Crystal record: Nb3S4Se2 (P3m1)

This crystal was modelled from W3S4Se2 (P3m1) by replacing W by Re, then replacing Re by Nb.

How was it computed?
Structure relaxed by r2SCAN+D3(BJ) in the program VASP.

Computing times, on virtual CPUs of a shared Intel Xeon server
Method | k-points | One run
r2SCAN+D3(BJ) (VASP) | 13×13×2 | not given
r2SCAN+D3(BJ) (GPAW) | 13×13×2 | 2.7 min on 8 CPUs
rSCAN (GPAW) | 13×13×2 | 4.4 min on 4 CPUs
r2SCAN-L (VASP) | 13×13×2 | not given
One run is the wall time to compute the 9-atom cell from scratch, at fixed geometry with those k-points, plus any analysis of its bands, orbitals and charges, which differs between methods.

A machine-learned potential finds that this structure, once disturbed, distorts and gains at least 15 meV per atom. The formation energy's elemental references include the S8 molecule. The density of states is a broadened average over interpolated bands, and can be 20% or more from the value at the Fermi level itself.

What does the calculation predict?
Method | Formation energy (eV/atom) | Volume per atom (Å³) | Density of states at E_F (states/eV per atom)
r2SCAN+D3(BJ) | −1.156 | 20.83 | 0.90

It has no band gap in r2SCAN+D3(BJ), and the states at the Fermi level are mainly Nb d. The hybrid HSE06+D3(BJ) in the program VASP has no result, as it failed a test of convergence.

Where are the atoms?
The crystal is trigonal (P3m1). Its primitive cell in fractional coordinates:
a, b, c = 3.371, 3.371, 19.05 Å; α, β, γ = 90°, 90°, 120°
S 0 0 0.5899
S 0 0 0.7513
S 0.3333 0.6667 0.272
S 0.3333 0.6667 0.4334
Se 0.3333 0.6667 0.0891
Se 0.3333 0.6667 0.9114
Nb 0 0 0.0003
Nb 0 0 0.3527
Nb 0.3333 0.6667 0.6704